Relaxed structures: V4AlC2P

In V4AlC2P, one C atom in 8 was replaced by B, N or Si. All runs used one cell of 32 atoms, in which the atoms and the lattice relaxed.

V4AlC2P (P-6m2), relaxed in PBEsol:
{"group": "P-6m2", "cell": {"a": 2.95, "c": 11.942}, "sites": [["Al", "1a", 0, 0, 0], ["C", "2i", "2/3", "1/3", 0.2657], ["P", "1d", "1/3", "2/3", 0.5], ["V", "2g", 0, 0, 0.3609], ["V", "2h", "1/3", "2/3", 0.1782]]}

V4AlC2P (P-6m2), relaxed in HSE06:
{"group": "P-6m2", "cell": {"a": 2.958, "c": 11.822}, "sites": [["Al", "1a", 0, 0, 0], ["C", "2i", "2/3", "1/3", 0.2654], ["P", "1d", "1/3", "2/3", 0.5], ["V", "2g", 0, 0, 0.3617], ["V", "2h", "1/3", "2/3", 0.1786]]}

V4AlC2P (P-6m2), relaxed in HSE12s:
{"group": "P-6m2", "cell": {"a": 2.95, "c": 11.765}, "sites": [["Al", "1a", 0, 0, 0], ["C", "2i", "2/3", "1/3", 0.265], ["P", "1d", "1/3", "2/3", 0.5], ["V", "2g", 0, 0, 0.3618], ["V", "2h", "1/3", "2/3", 0.1785]]}

B substituting for C in V4AlC2P (P-6m2), 1 in 8, relaxed in r2SCAN:
{"group": "P3m1", "cell": {"a": 5.971, "c": 11.934}, "sites": [["Al", "1c", "2/3", "1/3", 0.9987], ["Al", "3d", 0.1671, 0.3342, 0.9999], ["B", "1a", 0, 0, 0.2654], ["C", "1a", 0, 0, 0.7344], ["C", "3d", 0.5, 0, 0.7344], ["C", "3d", 0.5001, 0.0001, 0.2659], ["P", "1b", "1/3", "2/3", 0.5005], ["P", "3d", 0.3333, 0.1666, 0.5003], ["V", "1b", "1/3", "2/3", 0.1787], ["V", "1b", "1/3", "2/3", 0.8211], ["V", "1c", "2/3", "1/3", 0.3617], ["V", "1c", "2/3", "1/3", 0.6388], ["V", "3d", 0.1665, 0.3331, 0.6386], ["V", "3d", 0.1684, 0.3368, 0.3632], ["V", "3d", 0.3331, 0.1665, 0.8215], ["V", "3d", 0.3403, 0.1701, 0.1764]]}

B substituting for C in V4AlC2P (P-6m2), 1 in 8, relaxed in PBEsol:
{"group": "P3m1", "cell": {"a": 5.919, "c": 11.929}, "sites": [["Al", "1c", "2/3", "1/3", 0.9986], ["Al", "3d", 0.167, 0.3341, 0.9999], ["B", "1a", 0, 0, 0.2655], ["C", "1a", 0, 0, 0.7345], ["C", "3d", 0, 0.5, 0.2657], ["C", "3d", 0, 0.5, 0.7346], ["P", "1b", "1/3", "2/3", 0.5007], ["P", "3d", 0.3337, 0.1669, 0.5003], ["V", "1b", "1/3", "2/3", 0.1783], ["V", "1b", "1/3", "2/3", 0.8215], ["V", "1c", "2/3", "1/3", 0.3605], ["V", "1c", "2/3", "1/3", 0.6399], ["V", "3d", 0.1665, 0.3331, 0.6395], ["V", "3d", 0.1687, 0.3375, 0.3625], ["V", "3d", 0.333, 0.1665, 0.8218], ["V", "3d", 0.3403, 0.1702, 0.1759]]}

B substituting for C in V4AlC2P (P-6m2), 1 in 8, relaxed in HSE06:
{"group": "P3m1", "cell": {"a": 5.936, "c": 11.801}, "sites": [["Al", "1c", "2/3", "1/3", 0.9987], ["Al", "3d", 0.167, 0.3341, 0.9999], ["B", "1a", 0, 0, 0.2648], ["C", "1a", 0, 0, 0.7348], ["C", "3d", 0.5, 0, 0.7349], ["C", "3d", 0.5002, 0.0003, 0.2654], ["P", "1b", "1/3", "2/3", 0.5001], ["P", "3d", 0.3333, 0.1666, 0.5003], ["V", "1b", "1/3", "2/3", 0.1787], ["V", "1b", "1/3", "2/3", 0.8212], ["V", "1c", "2/3", "1/3", 0.3614], ["V", "1c", "2/3", "1/3", 0.6391], ["V", "3d", 0.1665, 0.333, 0.639], ["V", "3d", 0.1686, 0.3371, 0.363], ["V", "3d", 0.3329, 0.1665, 0.8217], ["V", "3d", 0.3405, 0.1702, 0.1762]]}

B substituting for C in V4AlC2P (P-6m2), 1 in 8, relaxed in HSE12s:
{"group": "P3m1", "cell": {"a": 5.917, "c": 11.766}, "sites": [["Al", "1c", "2/3", "1/3", 0.9987], ["Al", "3d", 0.1671, 0.3342, 0], ["B", "1a", 0, 0, 0.2644], ["C", "1a", 0, 0, 0.7349], ["C", "3d", 0.5, 0.0001, 0.7351], ["C", "3d", 0.5002, 0.0004, 0.2651], ["P", "1b", "1/3", "2/3", 0.4998], ["P", "3d", 0.3334, 0.1667, 0.5002], ["V", "1b", "1/3", "2/3", 0.1788], ["V", "1b", "1/3", "2/3", 0.821], ["V", "1c", "2/3", "1/3", 0.3617], ["V", "1c", "2/3", "1/3", 0.6391], ["V", "3d", 0.1665, 0.333, 0.6389], ["V", "3d", 0.1687, 0.3374, 0.3633], ["V", "3d", 0.3329, 0.1664, 0.8215], ["V", "3d", 0.3406, 0.1703, 0.1763]]}

N substituting for C in V4AlC2P (P-6m2), 1 in 8, relaxed in r2SCAN:
{"group": "P3m1", "cell": {"a": 5.941, "c": 11.972}, "sites": [["Al", "1c", "2/3", "1/3", 0.0006], ["Al", "3d", 0.1662, 0.3325, 0.0001], ["C", "1a", 0, 0, 0.7341], ["C", "3d", 0.0001, 0.5, 0.7342], ["C", "3d", 0.0002, 0.5001, 0.2656], ["N", "1a", 0, 0, 0.2656], ["P", "1b", "1/3", "2/3", 0.4998], ["P", "3d", 0.3333, 0.1667, 0.4998], ["V", "1b", "1/3", "2/3", 0.1782], ["V", "1b", "1/3", "2/3", 0.8219], ["V", "1c", "2/3", "1/3", 0.3616], ["V", "1c", "2/3", "1/3", 0.6381], ["V", "3d", 0.1668, 0.3335, 0.6382], ["V", "3d", 0.1673, 0.3347, 0.3612], ["V", "3d", 0.3306, 0.1653, 0.1795], ["V", "3d", 0.3335, 0.1668, 0.8215]]}

N substituting for C in V4AlC2P (P-6m2), 1 in 8, relaxed in PBEsol:
{"group": "P3m1", "cell": {"a": 5.892, "c": 11.952}, "sites": [["Al", "1c", "2/3", "1/3", 0.0007], ["Al", "3d", 0.1664, 0.3328, 0.0001], ["C", "1a", 0, 0, 0.7343], ["C", "3d", 0.0001, 0.5, 0.2655], ["C", "3d", 0.5, 0, 0.7343], ["N", "1a", 0, 0, 0.2652], ["P", "1b", "1/3", "2/3", 0.4996], ["P", "3d", 0.3329, 0.1665, 0.4998], ["V", "1b", "1/3", "2/3", 0.178], ["V", "1b", "1/3", "2/3", 0.8221], ["V", "1c", "2/3", "1/3", 0.3611], ["V", "1c", "2/3", "1/3", 0.6388], ["V", "3d", 0.1667, 0.3334, 0.6392], ["V", "3d", 0.1669, 0.3338, 0.3602], ["V", "3d", 0.3306, 0.1653, 0.1794], ["V", "3d", 0.3335, 0.1668, 0.8218]]}

N substituting for C in V4AlC2P (P-6m2), 1 in 8, relaxed in HSE06:
{"group": "P3m1", "cell": {"a": 5.906, "c": 11.838}, "sites": [["Al", "1c", "2/3", "1/3", 0.0006], ["Al", "3d", 0.1662, 0.3323, 0], ["C", "1a", 0, 0, 0.7345], ["C", "3d", 0.0001, 0.5001, 0.7344], ["C", "3d", 0.0003, 0.5001, 0.2654], ["N", "1a", 0, 0, 0.2652], ["P", "1b", "1/3", "2/3", 0.5], ["P", "3d", 0.3332, 0.1666, 0.4999], ["V", "1b", "1/3", "2/3", 0.1785], ["V", "1b", "1/3", "2/3", 0.8216], ["V", "1c", "2/3", "1/3", 0.3619], ["V", "1c", "2/3", "1/3", 0.6375], ["V", "3d", 0.1667, 0.3333, 0.6379], ["V", "3d", 0.1671, 0.3341, 0.3615], ["V", "3d", 0.3303, 0.1652, 0.1799], ["V", "3d", 0.3337, 0.1668, 0.8211]]}

N substituting for C in V4AlC2P (P-6m2), 1 in 8, relaxed in HSE12s:
{"group": "P3m1", "cell": {"a": 5.892, "c": 11.778}, "sites": [["Al", "1c", "2/3", "1/3", 0.0007], ["Al", "3d", 0.1661, 0.3323, 0], ["C", "1a", 0, 0, 0.7348], ["C", "3d", 0.0002, 0.5001, 0.7347], ["C", "3d", 0.0003, 0.5001, 0.2651], ["N", "1a", 0, 0, 0.2653], ["P", "1b", "1/3", "2/3", 0.5002], ["P", "3d", 0.3333, 0.1667, 0.4999], ["V", "1b", "1/3", "2/3", 0.1786], ["V", "1b", "1/3", "2/3", 0.8216], ["V", "1c", "2/3", "1/3", 0.3618], ["V", "1c", "2/3", "1/3", 0.6372], ["V", "3d", 0.1666, 0.3333, 0.6376], ["V", "3d", 0.1668, 0.3336, 0.3616], ["V", "3d", 0.3301, 0.165, 0.18], ["V", "3d", 0.3336, 0.1668, 0.821]]}

Si substituting for C in V4AlC2P (P-6m2), 1 in 8, relaxed in r2SCAN:
{"group": "P3m1", "cell": {"a": 6.06, "c": 11.942}, "sites": [["Al", "1c", "2/3", "1/3", 0.9915], ["Al", "3d", 0.17, 0.3401, 0.9989], ["C", "1a", 0, 0, 0.734], ["C", "3d", 0.5, 0, 0.2673], ["C", "3d", 0.5002, 0.0004, 0.7343], ["P", "1b", "1/3", "2/3", 0.5044], ["P", "3d", 0.3346, 0.1673, 0.5022], ["Si", "1a", 0, 0, 0.2575], ["V", "1b", "1/3", "2/3", 0.1814], ["V", "1b", "1/3", "2/3", 0.8189], ["V", "1c", "2/3", "1/3", 0.3638], ["V", "1c", "2/3", "1/3", 0.64], ["V", "3d", 0.1661, 0.3322, 0.6397], ["V", "3d", 0.175, 0.3499, 0.3688], ["V", "3d", 0.3325, 0.1662, 0.8201], ["V", "3d", 0.3689, 0.1845, 0.1713]]}

Si substituting for C in V4AlC2P (P-6m2), 1 in 8, relaxed in PBEsol:
{"group": "P3m1", "cell": {"a": 6.011, "c": 11.922}, "sites": [["Al", "1c", "2/3", "1/3", 0.9911], ["Al", "3d", 0.1695, 0.3389, 0.9989], ["C", "1a", 0, 0, 0.7339], ["C", "3d", 0.0004, 0.5002, 0.2675], ["C", "3d", 0.5001, 0.0001, 0.7343], ["P", "1b", "1/3", "2/3", 0.505], ["P", "3d", 0.335, 0.1675, 0.5022], ["Si", "1a", 0, 0, 0.2576], ["V", "1b", "1/3", "2/3", 0.181], ["V", "1b", "1/3", "2/3", 0.8193], ["V", "1c", "2/3", "1/3", 0.3628], ["V", "1c", "2/3", "1/3", 0.6406], ["V", "3d", 0.166, 0.332, 0.6404], ["V", "3d", 0.1758, 0.3516, 0.3686], ["V", "3d", 0.3325, 0.1662, 0.8201], ["V", "3d", 0.3703, 0.1852, 0.1709]]}

Si substituting for C in V4AlC2P (P-6m2), 1 in 8, relaxed in HSE06:
{"group": "P3m1", "cell": {"a": 6.017, "c": 11.822}, "sites": [["Al", "1c", "2/3", "1/3", 0.9915], ["Al", "3d", 0.1698, 0.3397, 0.999], ["C", "1a", 0, 0, 0.7347], ["C", "3d", 0.5001, 0.0002, 0.735], ["C", "3d", 0.5004, 0.0008, 0.2664], ["P", "1b", "1/3", "2/3", 0.5044], ["P", "3d", 0.3349, 0.1674, 0.5024], ["Si", "1a", 0, 0, 0.2578], ["V", "1b", "1/3", "2/3", 0.1813], ["V", "1b", "1/3", "2/3", 0.8192], ["V", "1c", "2/3", "1/3", 0.363], ["V", "1c", "2/3", "1/3", 0.6407], ["V", "3d", 0.1664, 0.3327, 0.6397], ["V", "3d", 0.1747, 0.3495, 0.3686], ["V", "3d", 0.3321, 0.166, 0.8207], ["V", "3d", 0.3663, 0.1831, 0.1706]]}

Si substituting for C in V4AlC2P (P-6m2), 1 in 8, relaxed in HSE12s:
{"group": "P3m1", "cell": {"a": 5.996, "c": 11.793}, "sites": [["Al", "1c", "2/3", "1/3", 0.9912], ["Al", "3d", 0.1699, 0.3397, 0.999], ["C", "1a", 0, 0, 0.7349], ["C", "3d", 0.5001, 0.0002, 0.7352], ["C", "3d", 0.5004, 0.0008, 0.2662], ["P", "1b", "1/3", "2/3", 0.5047], ["P", "3d", 0.3352, 0.1676, 0.5026], ["Si", "1a", 0, 0, 0.2579], ["V", "1b", "1/3", "2/3", 0.1812], ["V", "1b", "1/3", "2/3", 0.8191], ["V", "1c", "2/3", "1/3", 0.3634], ["V", "1c", "2/3", "1/3", 0.6407], ["V", "3d", 0.1665, 0.333, 0.6394], ["V", "3d", 0.1746, 0.3492, 0.3686], ["V", "3d", 0.3319, 0.166, 0.8206], ["V", "3d", 0.3655, 0.1827, 0.1707]]}
